Relaxed structures: CdHg3Zn4Se8

Biaxial strain was applied to CdHg3Zn4Se8 in the (10-10) plane. Positive strain is tensile. Indices refer to the conventional cell of the ordered crystal (P3m1). The atoms and the rest of the lattice relaxed, so that the only stress is the imposed one.

CdHg3Zn4Se8 (P3m1), -1.6% biaxial strain in the (10-10) plane, relaxed in r2SCAN:
{"group": "Cm", "cell": {"a": 7.339, "b": 4.1, "c": 27.143, "beta": 90.02}, "sites": [["Cd", "2a", 0.0107, 0, 0.1145], ["Hg", "2a", 0.0061, 0, 0.3827], ["Hg", "2a", 0.1776, 0.5, 0.2477], ["Hg", "2a", 0.4872, 0.5, 0.7483], ["Se", "2a", 0.0051, 0, 0.2864], ["Se", "2a", 0.0083, 0, 0.0178], ["Se", "2a", 0.1577, 0.5, 0.536], ["Se", "2a", 0.1602, 0.5, 0.787], ["Se", "2a", 0.1827, 0.5, 0.1511], ["Se", "2a", 0.3328, 0, 0.421], ["Se", "2a", 0.3351, 0, 0.9019], ["Se", "2a", 0.4845, 0.5, 0.6515], ["Zn", "2a", 0.1541, 0.5, 0.6258], ["Zn", "2a", 0.1652, 0.5, 0.8762], ["Zn", "2a", 0.3275, 0, 0.5103], ["Zn", "2a", 0.3385, 0, 0.9916]]}

CdHg3Zn4Se8 (P3m1), -1.6% biaxial strain in the (10-10) plane, relaxed in PBEsol:
{"group": "Cm", "cell": {"a": 7.297, "b": 4.075, "c": 26.93, "beta": 90.03}, "sites": [["Cd", "2a", 0.0109, 0, 0.1145], ["Hg", "2a", 0.005, 0, 0.3827], ["Hg", "2a", 0.1786, 0.5, 0.2477], ["Hg", "2a", 0.4871, 0.5, 0.7485], ["Se", "2a", 0.0059, 0, 0.2863], ["Se", "2a", 0.0085, 0, 0.0178], ["Se", "2a", 0.1579, 0.5, 0.5358], ["Se", "2a", 0.16, 0.5, 0.7867], ["Se", "2a", 0.183, 0.5, 0.1511], ["Se", "2a", 0.3322, 0, 0.4206], ["Se", "2a", 0.3348, 0, 0.9018], ["Se", "2a", 0.4843, 0.5, 0.6515], ["Zn", "2a", 0.1542, 0.5, 0.6261], ["Zn", "2a", 0.1647, 0.5, 0.8763], ["Zn", "2a", 0.3279, 0, 0.5104], ["Zn", "2a", 0.3384, 0, 0.9918]]}

CdHg3Zn4Se8 (P3m1), -1.6% biaxial strain in the (10-10) plane, relaxed in HSE06:
{"group": "Cm", "cell": {"a": 7.371, "b": 4.122, "c": 27.129, "beta": 90.02}, "sites": [["Cd", "2a", 0.0097, 0, 0.1157], ["Hg", "2a", 0.005, 0, 0.3824], ["Hg", "2a", 0.1778, 0.5, 0.2484], ["Hg", "2a", 0.4883, 0.5, 0.7488], ["Se", "2a", 0.0055, 0, 0.2858], ["Se", "2a", 0.0077, 0, 0.0187], ["Se", "2a", 0.1584, 0.5, 0.5353], ["Se", "2a", 0.1608, 0.5, 0.7861], ["Se", "2a", 0.1815, 0.5, 0.1517], ["Se", "2a", 0.3323, 0, 0.4194], ["Se", "2a", 0.3349, 0, 0.902], ["Se", "2a", 0.4852, 0.5, 0.6518], ["Zn", "2a", 0.1548, 0.5, 0.6258], ["Zn", "2a", 0.1651, 0.5, 0.8761], ["Zn", "2a", 0.328, 0, 0.5094], ["Zn", "2a", 0.3381, 0, 0.9923]]}

CdHg3Zn4Se8 (P3m1), -0.8% biaxial strain in the (10-10) plane, relaxed in r2SCAN:
{"group": "Cm", "cell": {"a": 7.277, "b": 4.133, "c": 27.364, "beta": 90.01}, "sites": [["Cd", "2a", 0.005, 0, 0.1143], ["Hg", "2a", 0.0033, 0, 0.3824], ["Hg", "2a", 0.1718, 0.5, 0.2474], ["Hg", "2a", 0.4938, 0.5, 0.7481], ["Se", "2a", 0.0022, 0, 0.2866], ["Se", "2a", 0.004, 0, 0.0181], ["Se", "2a", 0.1624, 0.5, 0.5362], ["Se", "2a", 0.1636, 0.5, 0.7871], ["Se", "2a", 0.1743, 0.5, 0.1513], ["Se", "2a", 0.3333, 0, 0.4211], ["Se", "2a", 0.3342, 0, 0.9021], ["Se", "2a", 0.4925, 0.5, 0.6517], ["Zn", "2a", 0.1607, 0.5, 0.6256], ["Zn", "2a", 0.1659, 0.5, 0.876], ["Zn", "2a", 0.3306, 0, 0.51], ["Zn", "2a", 0.3358, 0, 0.9914]]}

CdHg3Zn4Se8 (P3m1), -0.8% biaxial strain in the (10-10) plane, relaxed in PBEsol:
{"group": "Cm", "cell": {"a": 7.237, "b": 4.108, "c": 27.149, "beta": 90.01}, "sites": [["Cd", "2a", 0.0047, 0, 0.1143], ["Hg", "2a", 0.0027, 0, 0.3824], ["Hg", "2a", 0.1722, 0.5, 0.2474], ["Hg", "2a", 0.4937, 0.5, 0.7483], ["Se", "2a", 0.0024, 0, 0.2865], ["Se", "2a", 0.0041, 0, 0.0181], ["Se", "2a", 0.1627, 0.5, 0.536], ["Se", "2a", 0.1636, 0.5, 0.7869], ["Se", "2a", 0.1742, 0.5, 0.1513], ["Se", "2a", 0.3329, 0, 0.4207], ["Se", "2a", 0.3342, 0, 0.902], ["Se", "2a", 0.4925, 0.5, 0.6518], ["Zn", "2a", 0.1608, 0.5, 0.6259], ["Zn", "2a", 0.1658, 0.5, 0.8761], ["Zn", "2a", 0.331, 0, 0.5102], ["Zn", "2a", 0.3358, 0, 0.9916]]}

CdHg3Zn4Se8 (P3m1), -0.8% biaxial strain in the (10-10) plane, relaxed in HSE06:
{"group": "Cm", "cell": {"a": 7.312, "b": 4.155, "c": 27.349, "beta": 90.01}, "sites": [["Cd", "2a", 0.0044, 0, 0.1156], ["Hg", "2a", 0.0027, 0, 0.3822], ["Hg", "2a", 0.1719, 0.5, 0.2483], ["Hg", "2a", 0.4944, 0.5, 0.7486], ["Se", "2a", 0.0024, 0, 0.286], ["Se", "2a", 0.0037, 0, 0.019], ["Se", "2a", 0.1628, 0.5, 0.5356], ["Se", "2a", 0.164, 0.5, 0.7862], ["Se", "2a", 0.1736, 0.5, 0.1519], ["Se", "2a", 0.333, 0, 0.4195], ["Se", "2a", 0.334, 0, 0.9022], ["Se", "2a", 0.4929, 0.5, 0.652], ["Zn", "2a", 0.161, 0.5, 0.6256], ["Zn", "2a", 0.1658, 0.5, 0.8758], ["Zn", "2a", 0.3309, 0, 0.5091], ["Zn", "2a", 0.3356, 0, 0.9921]]}

CdHg3Zn4Se8 (P3m1), +0.8% biaxial strain in the (10-10) plane, relaxed in r2SCAN:
{"group": "Cm", "cell": {"a": 7.159, "b": 4.2, "c": 27.805, "beta": 90.01}, "sites": [["Cd", "2a", 0.0048, 0, 0.1141], ["Hg", "2a", 0.0028, 0, 0.3819], ["Hg", "2a", 0.3385, 0, 0.2471], ["Hg", "2a", 0.494, 0.5, 0.7477], ["Se", "2a", 0.0023, 0, 0.2869], ["Se", "2a", 0.004, 0, 0.0186], ["Se", "2a", 0.1662, 0.5, 0.4214], ["Se", "2a", 0.1676, 0.5, 0.9026], ["Se", "2a", 0.329, 0, 0.5366], ["Se", "2a", 0.3305, 0, 0.7874], ["Se", "2a", 0.3408, 0, 0.1518], ["Se", "2a", 0.4926, 0.5, 0.6522], ["Zn", "2a", 0.1639, 0.5, 0.5095], ["Zn", "2a", 0.1692, 0.5, 0.9911], ["Zn", "2a", 0.3275, 0, 0.6252], ["Zn", "2a", 0.3327, 0, 0.8756]]}

CdHg3Zn4Se8 (P3m1), +0.8% biaxial strain in the (10-10) plane, relaxed in PBEsol:
{"group": "Cm", "cell": {"a": 7.11, "b": 4.174, "c": 27.587, "beta": 90.01}, "sites": [["Cd", "2a", 0.0044, 0, 0.1141], ["Hg", "2a", 0.0022, 0, 0.3818], ["Hg", "2a", 0.3389, 0, 0.247], ["Hg", "2a", 0.494, 0.5, 0.7479], ["Se", "2a", 0.0023, 0, 0.2868], ["Se", "2a", 0.004, 0, 0.0187], ["Se", "2a", 0.1659, 0.5, 0.421], ["Se", "2a", 0.1677, 0.5, 0.9025], ["Se", "2a", 0.3294, 0, 0.5364], ["Se", "2a", 0.3306, 0, 0.7872], ["Se", "2a", 0.3407, 0, 0.1518], ["Se", "2a", 0.4928, 0.5, 0.6523], ["Zn", "2a", 0.1644, 0.5, 0.5096], ["Zn", "2a", 0.169, 0.5, 0.9913], ["Zn", "2a", 0.3278, 0, 0.6254], ["Zn", "2a", 0.3326, 0, 0.8756]]}

CdHg3Zn4Se8 (P3m1), +0.8% biaxial strain in the (10-10) plane, relaxed in HSE06:
{"group": "Cm", "cell": {"a": 7.2, "b": 4.222, "c": 27.79, "beta": 90.01}, "sites": [["Cd", "2a", 0.0045, 0, 0.1154], ["Hg", "2a", 0.0024, 0, 0.3817], ["Hg", "2a", 0.3388, 0, 0.2479], ["Hg", "2a", 0.4945, 0.5, 0.7482], ["Se", "2a", 0.0026, 0, 0.2863], ["Se", "2a", 0.0037, 0, 0.0196], ["Se", "2a", 0.166, 0.5, 0.4197], ["Se", "2a", 0.1675, 0.5, 0.9026], ["Se", "2a", 0.3292, 0, 0.5359], ["Se", "2a", 0.3308, 0, 0.7865], ["Se", "2a", 0.3403, 0, 0.1524], ["Se", "2a", 0.493, 0.5, 0.6525], ["Zn", "2a", 0.164, 0.5, 0.5086], ["Zn", "2a", 0.169, 0.5, 0.9918], ["Zn", "2a", 0.3277, 0, 0.6252], ["Zn", "2a", 0.3327, 0, 0.8754]]}

CdHg3Zn4Se8 (P3m1), +1.6% biaxial strain in the (10-10) plane, relaxed in r2SCAN:
{"group": "Cm", "cell": {"a": 7.102, "b": 4.233, "c": 28.026, "beta": 90.01}, "sites": [["Cd", "2a", 0.009, 0, 0.114], ["Hg", "2a", 0.0057, 0, 0.3817], ["Hg", "2a", 0.3427, 0, 0.2469], ["Hg", "2a", 0.4887, 0.5, 0.7476], ["Se", "2a", 0.0037, 0, 0.2871], ["Se", "2a", 0.0077, 0, 0.0188], ["Se", "2a", 0.1658, 0.5, 0.4215], ["Se", "2a", 0.1686, 0.5, 0.9028], ["Se", "2a", 0.3253, 0, 0.5368], ["Se", "2a", 0.3283, 0, 0.7876], ["Se", "2a", 0.3477, 0, 0.152], ["Se", "2a", 0.4859, 0.5, 0.6524], ["Zn", "2a", 0.1617, 0.5, 0.5093], ["Zn", "2a", 0.1714, 0.5, 0.9909], ["Zn", "2a", 0.3223, 0, 0.625], ["Zn", "2a", 0.3322, 0, 0.8753]]}

CdHg3Zn4Se8 (P3m1), +1.6% biaxial strain in the (10-10) plane, relaxed in PBEsol:
{"group": "Cm", "cell": {"a": 7.054, "b": 4.207, "c": 27.806, "beta": 90.02}, "sites": [["Cd", "2a", 0.0067, 0, 0.1141], ["Hg", "2a", 0.0049, 0, 0.3815], ["Hg", "2a", 0.342, 0, 0.2469], ["Hg", "2a", 0.4902, 0.5, 0.7477], ["Se", "2a", 0.0028, 0, 0.2869], ["Se", "2a", 0.0068, 0, 0.019], ["Se", "2a", 0.1655, 0.5, 0.421], ["Se", "2a", 0.1685, 0.5, 0.9028], ["Se", "2a", 0.3267, 0, 0.5366], ["Se", "2a", 0.3296, 0, 0.7873], ["Se", "2a", 0.3456, 0, 0.1521], ["Se", "2a", 0.4876, 0.5, 0.6525], ["Zn", "2a", 0.1634, 0.5, 0.5093], ["Zn", "2a", 0.1702, 0.5, 0.9912], ["Zn", "2a", 0.3242, 0, 0.6252], ["Zn", "2a", 0.3319, 0, 0.8754]]}

CdHg3Zn4Se8 (P3m1), +1.6% biaxial strain in the (10-10) plane, relaxed in HSE06:
{"group": "Cm", "cell": {"a": 7.146, "b": 4.256, "c": 28.011, "beta": 90.03}, "sites": [["Cd", "2a", 0.0082, 0, 0.1153], ["Hg", "2a", 0.0051, 0, 0.3815], ["Hg", "2a", 0.3439, 0, 0.2478], ["Hg", "2a", 0.4895, 0.5, 0.748], ["Se", "2a", 0.0048, 0, 0.2864], ["Se", "2a", 0.007, 0, 0.0198], ["Se", "2a", 0.1655, 0.5, 0.4197], ["Se", "2a", 0.1684, 0.5, 0.9028], ["Se", "2a", 0.3253, 0, 0.5361], ["Se", "2a", 0.3287, 0, 0.7866], ["Se", "2a", 0.3467, 0, 0.1526], ["Se", "2a", 0.4865, 0.5, 0.6527], ["Zn", "2a", 0.1615, 0.5, 0.5084], ["Zn", "2a", 0.1709, 0.5, 0.9917], ["Zn", "2a", 0.3226, 0, 0.625], ["Zn", "2a", 0.3321, 0, 0.8752]]}

CdHg3Zn4Se8 (P3m1), +1.6% biaxial strain in the (10-10) plane, other dimensions held, relaxed in r2SCAN:
{"group": "Cm", "cell": {"a": 7.217, "b": 4.233, "c": 28.026, "beta": 90.0}, "sites": [["Cd", "2a", 0.4954, 0.5, 0.1144], ["Hg", "2a", 0.0054, 0, 0.7479], ["Hg", "2a", 0.1616, 0.5, 0.2473], ["Hg", "2a", 0.4977, 0.5, 0.3819], ["Se", "2a", 0.007, 0, 0.6523], ["Se", "2a", 0.1595, 0.5, 0.1518], ["Se", "2a", 0.1691, 0.5, 0.7873], ["Se", "2a", 0.1709, 0.5, 0.5365], ["Se", "2a", 0.3323, 0, 0.9026], ["Se", "2a", 0.3341, 0, 0.4211], ["Se", "2a", 0.4962, 0.5, 0.0188], ["Se", "2a", 0.4977, 0.5, 0.2868], ["Zn", "2a", 0.167, 0.5, 0.8754], ["Zn", "2a", 0.1724, 0.5, 0.6251], ["Zn", "2a", 0.3308, 0, 0.9911], ["Zn", "2a", 0.3362, 0, 0.5092]]}

CdHg3Zn4Se8 (P3m1), +1.6% biaxial strain in the (10-10) plane, other dimensions held, relaxed in PBEsol:
{"group": "Cm", "cell": {"a": 7.172, "b": 4.207, "c": 27.806, "beta": 90.0}, "sites": [["Cd", "2a", 0.0039, 0, 0.8855], ["Hg", "2a", 0.0018, 0, 0.6182], ["Hg", "2a", 0.3386, 0, 0.7527], ["Hg", "2a", 0.4947, 0.5, 0.2519], ["Se", "2a", 0.0021, 0, 0.7133], ["Se", "2a", 0.0037, 0, 0.981], ["Se", "2a", 0.1656, 0.5, 0.5794], ["Se", "2a", 0.1677, 0.5, 0.0974], ["Se", "2a", 0.3296, 0, 0.4637], ["Se", "2a", 0.3311, 0, 0.213], ["Se", "2a", 0.34, 0, 0.848], ["Se", "2a", 0.4934, 0.5, 0.3476], ["Zn", "2a", 0.1644, 0.5, 0.4908], ["Zn", "2a", 0.1689, 0.5, 0.0087], ["Zn", "2a", 0.3282, 0, 0.3747], ["Zn", "2a", 0.3329, 0, 0.1245]]}

CdHg3Zn4Se8 (P3m1), +1.6% biaxial strain in the (10-10) plane, other dimensions held, relaxed in HSE06:
{"group": "Cm", "cell": {"a": 7.255, "b": 4.256, "c": 28.011, "beta": 90.0}, "sites": [["Cd", "2a", 0.0039, 0, 0.8843], ["Hg", "2a", 0.0024, 0, 0.6183], ["Hg", "2a", 0.3385, 0, 0.7519], ["Hg", "2a", 0.495, 0.5, 0.2516], ["Se", "2a", 0.0023, 0, 0.7138], ["Se", "2a", 0.0034, 0, 0.9802], ["Se", "2a", 0.166, 0.5, 0.5806], ["Se", "2a", 0.1676, 0.5, 0.0973], ["Se", "2a", 0.3294, 0, 0.4642], ["Se", "2a", 0.3313, 0, 0.2137], ["Se", "2a", 0.3398, 0, 0.8475], ["Se", "2a", 0.4934, 0.5, 0.3474], ["Zn", "2a", 0.164, 0.5, 0.4917], ["Zn", "2a", 0.1688, 0.5, 0.0082], ["Zn", "2a", 0.328, 0, 0.375], ["Zn", "2a", 0.3329, 0, 0.1248]]}
